Relaxed structures: Ni2AgTe3

One point defect at a time was put into Ni2AgTe3: Ag-on-Ni antisite (next to 6 Te); Ag vacancy; Ni interstitial. The perfect cell has 36 atoms. Its lattice was held, and the atoms relaxed.

Ni2AgTe3 (P-3m1), relaxed in PBEsol:
{"group": "P-3m1", "cell": {"a": 7.554, "c": 5.054}, "sites": [["Ag", "2d", "1/3", "2/3", 0.3098], ["Ni", "1a", 0, 0, 0], ["Ni", "3e", 0, 0.5, 0], ["Te", "6i", 0.1744, 0.3487, 0.757]]}

Ni2AgTe3 (P-3m1), relaxed in r2SCAN+rVV10:
{"group": "P-3m1", "cell": {"a": 7.593, "c": 5.183}, "sites": [["Ag", "2d", "1/3", "2/3", 0.6896], ["Ni", "1a", 0, 0, 0], ["Ni", "3e", 0, 0.5, 0], ["Te", "6i", 0.1746, 0.3492, 0.2373]]}

A neutral Ag-on-Ni antisite (next to 6 Te) in Ni2AgTe3 (P-3m1), 36-atom cell, relaxed in r2SCAN:
{"group": "R-3", "cell": {"a": 13.217, "c": 15.795}, "sites": [["Ag", "3a", 0, 0, 0], ["Ag", "18f", 0.0002, 0.3348, 0.563], ["Ni", "6c", 0, 0, 0.3337], ["Ni", "9e", 0, 0.5, 0], ["Ni", "18f", 0.0033, 0.5005, 0.3323], ["Te", "18f", 0, 0.8101, 0.9152], ["Te", "18f", 0.0012, 0.1727, 0.4101], ["Te", "18f", 0.0012, 0.8281, 0.2569]]}

A neutral Ag-on-Ni antisite (next to 6 Te) in Ni2AgTe3 (P-3m1), 36-atom cell, relaxed in PBEsol:
{"group": "R-3", "cell": {"a": 13.084, "c": 15.163}, "sites": [["Ag", "3a", 0, 0, 0], ["Ag", "18f", 0.0003, 0.6648, 0.7693], ["Ni", "6c", 0, 0, 0.3335], ["Ni", "9e", 0, 0.5, 0], ["Ni", "18f", 0.0033, 0.5016, 0.3333], ["Te", "18f", 0.0001, 0.8104, 0.9124], ["Te", "18f", 0.0013, 0.8285, 0.2527], ["Te", "18f", 0.0015, 0.1727, 0.4139]]}

A neutral Ag-on-Ni antisite (next to 6 Te) in Ni2AgTe3 (P-3m1), 36-atom cell, relaxed in r2SCAN+rVV10:
{"group": "R-3", "cell": {"a": 13.152, "c": 15.548}, "sites": [["Ag", "3a", 0, 0, 0], ["Ag", "18f", 0, 0.6678, 0.1032], ["Ni", "6c", 0, 0, 0.3336], ["Ni", "9e", 0, 0.5, 0], ["Ni", "18f", 0.0035, 0.5011, 0.3327], ["Te", "18f", 0.0001, 0.8104, 0.914], ["Te", "18f", 0.0013, 0.8283, 0.2551], ["Te", "18f", 0.0014, 0.1727, 0.4118]]}

A neutral Ag vacancy in Ni2AgTe3 (P-3m1), 36-atom cell, relaxed in r2SCAN:
{"group": "R3", "cell": {"a": 13.217, "c": 15.795}, "sites": [["Ag", "3a", 0, 0, 0.5629], ["Ag", "3a", 0, 0, 0.8966], ["Ag", "9b", 0.0022, 0.3334, 0.7713], ["Ni", "9b", 0.0004, 0.1666, 0.6664], ["Ni", "9b", 0.0006, 0.6672, 0.3321], ["Ni", "9b", 0.1631, 0.4963, 0.0033], ["Ni", "9b", 0.1666, 0.4998, 0.6668], ["Te", "9b", 0.0001, 0.8377, 0.074], ["Te", "9b", 0.0003, 0.4921, 0.2556], ["Te", "9b", 0.0004, 0.8423, 0.4108], ["Te", "9b", 0.0005, 0.4913, 0.9228], ["Te", "9b", 0.1585, 0.1582, 0.7438], ["Te", "9b", 0.1589, 0.3344, 0.9232]]}

A neutral Ag vacancy in Ni2AgTe3 (P-3m1), 36-atom cell, relaxed in PBEsol:
{"group": "R3", "cell": {"a": 13.084, "c": 15.163}, "sites": [["Ag", "3a", 0, 0, 0.2306], ["Ag", "3a", 0, 0, 0.8964], ["Ag", "9b", 0.0009, 0.3366, 0.7711], ["Ni", "9b", 0.0005, 0.1668, 0.9993], ["Ni", "9b", 0.001, 0.6673, 0.6651], ["Ni", "9b", 0.163, 0.4959, 0.3363], ["Ni", "9b", 0.1663, 0, 0.3349], ["Te", "9b", 0.0007, 0.4921, 0.2524], ["Te", "9b", 0.0008, 0.8423, 0.7471], ["Te", "9b", 0.1585, 0.158, 0.0804], ["Te", "9b", 0.1588, 0.3339, 0.9188], ["Te", "9b", 0.1589, 0.3335, 0.2531], ["Te", "9b", 0.1642, 0.164, 0.4116]]}

A neutral Ag vacancy in Ni2AgTe3 (P-3m1), 36-atom cell, relaxed in r2SCAN+rVV10:
{"group": "R3", "cell": {"a": 13.152, "c": 15.548}, "sites": [["Ag", "3a", 0, 0, 0.563], ["Ag", "3a", 0, 0, 0.8968], ["Ag", "9b", 0.0002, 0.335, 0.4377], ["Ni", "9b", 0.0002, 0.1666, 0.6664], ["Ni", "9b", 0.0005, 0.667, 0.3323], ["Ni", "9b", 0.1636, 0.4968, 0.0024], ["Ni", "9b", 0.1667, 0.0001, 0.0006], ["Te", "9b", 0.0001, 0.492, 0.2543], ["Te", "9b", 0.0004, 0.8422, 0.412], ["Te", "9b", 0.0004, 0.4918, 0.921], ["Te", "9b", 0.1586, 0.1583, 0.7454], ["Te", "9b", 0.1591, 0.334, 0.9217], ["Te", "9b", 0.1624, 0.1624, 0.0763]]}

A neutral Ni interstitial in Ni2AgTe3 (P-3m1), 36-atom cell, relaxed in r2SCAN:
{"group": "R-3", "cell": {"a": 13.217, "c": 15.795}, "sites": [["Ag", "18f", 0.0015, 0.6648, 0.4367], ["Ni", "3a", 0, 0, 0], ["Ni", "3b", 0, 0, 0.5], ["Ni", "6c", 0, 0, 0.3352], ["Ni", "9e", 0, 0.5, 0], ["Ni", "18f", 0.0014, 0.4991, 0.331], ["Te", "18f", 0.0001, 0.8265, 0.2562], ["Te", "18f", 0.0009, 0.8256, 0.9227], ["Te", "18f", 0.001, 0.1772, 0.4157]]}

A neutral Ni interstitial in Ni2AgTe3 (P-3m1), 36-atom cell, relaxed in PBEsol:
{"group": "R-3", "cell": {"a": 13.084, "c": 15.163}, "sites": [["Ag", "18f", 0.0015, 0.6699, 0.7699], ["Ni", "3a", 0, 0, 0], ["Ni", "3b", 0, 0, 0.5], ["Ni", "6c", 0, 0, 0.3319], ["Ni", "9e", 0, 0.5, 0], ["Ni", "18f", 0.001, 0.4979, 0.3318], ["Te", "18f", 0.0001, 0.1767, 0.4166], ["Te", "18f", 0.0004, 0.1743, 0.0807], ["Te", "18f", 0.0004, 0.8259, 0.2511]]}

A neutral Ni interstitial in Ni2AgTe3 (P-3m1), 36-atom cell, relaxed in r2SCAN+rVV10:
{"group": "R-3", "cell": {"a": 13.152, "c": 15.548}, "sites": [["Ag", "18f", 0.0015, 0.6649, 0.4367], ["Ni", "3a", 0, 0, 0], ["Ni", "3b", 0, 0, 0.5], ["Ni", "6c", 0, 0, 0.3337], ["Ni", "9e", 0, 0.5, 0], ["Ni", "18f", 0.0012, 0.4987, 0.3314], ["Te", "18f", 0.0002, 0.8262, 0.2539], ["Te", "18f", 0.0004, 0.8257, 0.9212], ["Te", "18f", 0.0006, 0.177, 0.4161]]}
